Ru2Ni3Sn2 (Pnma)

The starting structure is that of Ru2Zn3Sn2 (Pnma), with Zn replaced by Ni.

VASP relaxed the atoms and the lattice in PBE, with PBE PAW potentials (Ni_pv, Ru_pv, Sn_d), a 520 eV cutoff, Gaussian smearing of 0.1 eV and 3×6×2 k-points along the computed cell's own vectors. The spins are collinear and spin–orbit coupling is left out, so no moment has an orbital part. An atom's moment is the part within a sphere round it, so the atoms' moments needn't add up to the cell's.

Computing times, on virtual CPUs of a shared Intel Xeon server
Method | k-points | Work | Runs | Total CPU time
PBE (VASP) | 3×6×2 | 1 cell of 28 atoms, relaxed | 14 | 23 h
A total includes any relaxation, mostly from another method's geometry, and further runs for band edges, spin states, other properties or references, whose cells and meshes can differ.

The PBE formation energy is against the pure elements, each relaxed by the same method, and has no fitted corrections. In a test on known compounds, such values lay typically 0.05 eV per atom from measured enthalpies, and over 0.18 in one case of ten.

The crystal is orthorhombic, Pnma (No. 62), with a = 8.508 Å, b = 4.183 Å, c = 12.008 Å. These and the sites are of the conventional cell, and the computed one has 28 atoms.

Element | Site | Position | Spin moment in PBE (μB)
Ni | 4c | 0.0117, 1/4, 0.5551 | 0.00
Ni | 4c | 0.1838, 3/4, 0.1197 | 0.00
Ni | 4c | 0.0803, 1/4, 0.7598 | 0.00
Ru | 4c | 0.4600, 1/4, 0.3893 | 0.00
Ru | 4c | 0.3917, 1/4, 0.1399 | 0.00
Sn | 4c | 0.1700, 1/4, 0.2849 | 0.00
Sn | 4c | 0.2015, 1/4, 0.9678 | 0.00

Net spin moment of the 28-atom cell: PBE gives 0.00 μB
Formation energy: PBE gives 0.088 eV/atom
Volume: PBE gives 15.26 Å³ per atom

In PBE the state given has no atom with a moment of 0.1 μB or more, and no gap or one of under 0.1 eV. Its spins started with sizes of 1.5 μB on Ni. The crystal was first relaxed from a start with parallel spins, and two other patterns of signs were then tried at that geometry. Both ended with much the same moments as the first. An order that wasn't tried may lie lower. The relaxation kept the symmetry of the atoms and their starting spins. Any distortions of under 0.02 Å were then averaged out.

As the formation energy is positive, the crystal is unstable against its elements in this method.